Relaxed structures: Co3Zn2O8

Biaxial strain was applied to Co3Zn2O8 in the (0001) plane. Positive strain is tensile. Indices refer to the conventional cell of the ordered crystal (P63mc). The atoms and the rest of the lattice relaxed, so that the only stress is the imposed one.

Co3Zn2O8 (P63mc), spin-polarized, relaxed in r2SCAN (VASP):
{"group": "P6_3mc", "cell": {"a": 5.646, "c": 9.232}, "sites": [["Co", "6c", 0.164, 0.3279, 0.2444], ["O", "2a", 0, 0, 0.3509], ["O", "2b", "1/3", "2/3", 0.1378], ["O", "6c", 0.037, 0.5185, 0.3597], ["O", "6c", 0.1575, 0.3149, 0.6458], ["Zn", "2b", "1/3", "2/3", 0.5282], ["Zn", "2b", "1/3", "2/3", 0.9271]]}

Co3Zn2O8 (P63mc), spin-polarized, relaxed in PBEsol (Quantum ESPRESSO):
{"group": "P6_3mc", "cell": {"a": 5.641, "c": 9.146}, "sites": [["Co", "6c", 0.1641, 0.3282, 0.2444], ["O", "2a", 0, 0, 0.3491], ["O", "2b", "1/3", "2/3", 0.1386], ["O", "6c", 0.0381, 0.519, 0.3603], ["O", "6c", 0.1574, 0.3148, 0.6456], ["Zn", "2b", "1/3", "2/3", 0.5305], ["Zn", "2b", "1/3", "2/3", 0.9245]]}

Co3Zn2O8 (P63mc), -1% biaxial strain in the (0001) plane, spin-polarized, relaxed in r2SCAN (VASP):
{"group": "P6_3mc", "cell": {"a": 5.589, "c": 9.33}, "sites": [["Co", "6c", 0.1641, 0.3282, 0.2445], ["O", "2a", 0, 0, 0.3508], ["O", "2b", "1/3", "2/3", 0.1379], ["O", "6c", 0.0364, 0.5182, 0.3594], ["O", "6c", 0.1579, 0.3158, 0.6455], ["Zn", "2b", "1/3", "2/3", 0.5269], ["Zn", "2b", "1/3", "2/3", 0.9298]]}

Co3Zn2O8 (P63mc), -1% biaxial strain in the (0001) plane, spin-polarized, relaxed in PBEsol (Quantum ESPRESSO):
{"group": "P6_3mc", "cell": {"a": 5.584, "c": 9.249}, "sites": [["Co", "6c", 0.1642, 0.3285, 0.2445], ["O", "2a", 0, 0, 0.3489], ["O", "2b", "1/3", "2/3", 0.1389], ["O", "6c", 0.0372, 0.5186, 0.36], ["O", "6c", 0.1577, 0.3155, 0.6451], ["Zn", "2b", "1/3", "2/3", 0.529], ["Zn", "2b", "1/3", "2/3", 0.9281]]}

Co3Zn2O8 (P63mc), -0.5% biaxial strain in the (0001) plane, spin-polarized, relaxed in r2SCAN (VASP):
{"group": "P6_3mc", "cell": {"a": 5.617, "c": 9.282}, "sites": [["Co", "6c", 0.164, 0.328, 0.2444], ["O", "2a", 0, 0, 0.3508], ["O", "2b", "1/3", "2/3", 0.1378], ["O", "6c", 0.0367, 0.5184, 0.3596], ["O", "6c", 0.1577, 0.3153, 0.6456], ["Zn", "2b", "1/3", "2/3", 0.5276], ["Zn", "2b", "1/3", "2/3", 0.9285]]}

Co3Zn2O8 (P63mc), -0.5% biaxial strain in the (0001) plane, spin-polarized, relaxed in PBEsol (Quantum ESPRESSO):
{"group": "P6_3mc", "cell": {"a": 5.612, "c": 9.198}, "sites": [["Co", "6c", 0.1642, 0.3284, 0.2444], ["O", "2a", 0, 0, 0.349], ["O", "2b", "1/3", "2/3", 0.1388], ["O", "6c", 0.0377, 0.5188, 0.3601], ["O", "6c", 0.1575, 0.3151, 0.6453], ["Zn", "2b", "1/3", "2/3", 0.5298], ["Zn", "2b", "1/3", "2/3", 0.9263]]}

Co3Zn2O8 (P63mc), +0.5% biaxial strain in the (0001) plane, spin-polarized, relaxed in r2SCAN (VASP):
{"group": "P6_3mc", "cell": {"a": 5.674, "c": 9.185}, "sites": [["Co", "6c", 0.1639, 0.3278, 0.2444], ["O", "2a", 0, 0, 0.3511], ["O", "2b", "1/3", "2/3", 0.1375], ["O", "6c", 0.0374, 0.5187, 0.3598], ["O", "6c", 0.1573, 0.3145, 0.646], ["Zn", "2b", "1/3", "2/3", 0.5287], ["Zn", "2b", "1/3", "2/3", 0.9254]]}

Co3Zn2O8 (P63mc), +0.5% biaxial strain in the (0001) plane, spin-polarized, relaxed in PBEsol (Quantum ESPRESSO):
{"group": "P6_3mc", "cell": {"a": 5.669, "c": 9.095}, "sites": [["Co", "6c", 0.164, 0.3281, 0.2444], ["O", "2a", 0, 0, 0.3492], ["O", "2b", "1/3", "2/3", 0.1385], ["O", "6c", 0.0384, 0.5192, 0.3604], ["O", "6c", 0.1572, 0.3144, 0.6459], ["Zn", "2b", "1/3", "2/3", 0.5312], ["Zn", "2b", "1/3", "2/3", 0.9227]]}

Co3Zn2O8 (P63mc), +1% biaxial strain in the (0001) plane, spin-polarized, relaxed in r2SCAN (VASP):
{"group": "P6_3mc", "cell": {"a": 5.702, "c": 9.134}, "sites": [["Co", "6c", 0.1639, 0.3277, 0.2444], ["O", "2a", 0, 0, 0.3513], ["O", "2b", "1/3", "2/3", 0.1372], ["O", "6c", 0.038, 0.519, 0.3601], ["O", "6c", 0.1571, 0.3142, 0.6463], ["Zn", "2b", "1/3", "2/3", 0.5297], ["Zn", "2b", "1/3", "2/3", 0.923]]}

Co3Zn2O8 (P63mc), +1% biaxial strain in the (0001) plane, spin-polarized, relaxed in PBEsol (Quantum ESPRESSO):
{"group": "P6_3mc", "cell": {"a": 5.697, "c": 9.044}, "sites": [["Co", "6c", 0.164, 0.3279, 0.2443], ["O", "2a", 0, 0, 0.3494], ["O", "2b", "1/3", "2/3", 0.1383], ["O", "6c", 0.0387, 0.5194, 0.3605], ["O", "6c", 0.1571, 0.3141, 0.6461], ["Zn", "2b", "1/3", "2/3", 0.5319], ["Zn", "2b", "1/3", "2/3", 0.921]]}

Co3Zn2O8 (P63mc), +1% biaxial strain in the (0001) plane, other dimensions held, spin-polarized, relaxed in r2SCAN (VASP):
{"group": "P6_3mc", "cell": {"a": 5.702, "c": 9.233}, "sites": [["Co", "6c", 0.1639, 0.3277, 0.2444], ["O", "2a", 0, 0, 0.35], ["O", "2b", "1/3", "2/3", 0.1377], ["O", "6c", 0.0378, 0.5189, 0.3596], ["O", "6c", 0.1573, 0.3145, 0.647], ["Zn", "2b", "1/3", "2/3", 0.5284], ["Zn", "2b", "1/3", "2/3", 0.9247]]}

Co3Zn2O8 (P63mc), +1% biaxial strain in the (0001) plane, other dimensions held, spin-polarized, relaxed in PBEsol (Quantum ESPRESSO):
{"group": "P6_3mc", "cell": {"a": 5.697, "c": 9.146}, "sites": [["Co", "6c", 0.164, 0.328, 0.2443], ["O", "2a", 0, 0, 0.3481], ["O", "2b", "1/3", "2/3", 0.1387], ["O", "6c", 0.0386, 0.5193, 0.36], ["O", "6c", 0.1573, 0.3146, 0.6469], ["Zn", "2b", "1/3", "2/3", 0.5308], ["Zn", "2b", "1/3", "2/3", 0.9224]]}
